Orthorhombic Pb2AsVO6 from first principles

This crystal was derived from Pb2SbTaO6 (Pmm2; itself made from PbTiO3 by substitution) by replacing Sb by As, then replacing Ta by V.

VASP relaxed the cell in PBEsol, with PBE PAW potentials (O, V_sv, As, Pb_d), a 520 eV cutoff, Gaussian smearing of 0.1 eV. A copy was also relaxed with the machine-learned potential SevenNet-0.

Computing times, on virtual CPUs of a shared server
Method | k-points | One run
PBEsol (VASP) | 8×4×7 | 4 min on 4 CPUs
LAK (VASP) | 8×4×7 | 6.7 min on 8 CPUs
SevenNet-0 | n/a | under 1 s on 1 CPU
One run is the wall time to compute the 10-atom cell from scratch, at fixed geometry with those k-points, plus any analysis of its bands, orbitals and charges, which differs between methods.

A machine-learned potential finds that this structure, once disturbed, distorts and gains at least 40 meV per atom. The density of states is a broadened average over interpolated bands, and can be 20% or more from the value at the Fermi level itself. PBEsol often misses the gap of magnetic compounds like this one. Bulk Pb2AsVO6 was computed with parallel spins. At its relaxed geometry under PBEsol, one antiparallel start ends about 40 meV per magnetic atom higher, and no other order was tried.

The crystal is orthorhombic (Pmm2). Its primitive cell in POSCAR format:
Pb2AsVO6
1.0
3.8689 0 0
0 7.7232 0
0 0 4.5808
O As V Pb
6 1 1 2
Direct
0.5 0.7698 0.524
0 0 0.4941
0.5 0 0.0375
0.5 0.2302 0.524
0 0.5 0.504
0.5 0.5 0.0312
0.5 0.5 0.4131
0.5 0 0.4005
0 0.7466 0.8456
0 0.2534 0.8456

At 0 K, SevenNet-0 finds it unstable, with imaginary vibration at the zone centre (down to 229i cm⁻¹).

Formation energy (eV/atom): PBEsol gives −1.596
Spin moment per atom (μB): PBEsol gives 0.04
Volume per atom (Å³): PBEsol gives 13.69, SevenNet-0 gives 14.83
Density of states at E_F (states/eV per atom): PBEsol gives 0.20

It has no band gap in PBEsol, and the states at the Fermi level are mainly V d and O p.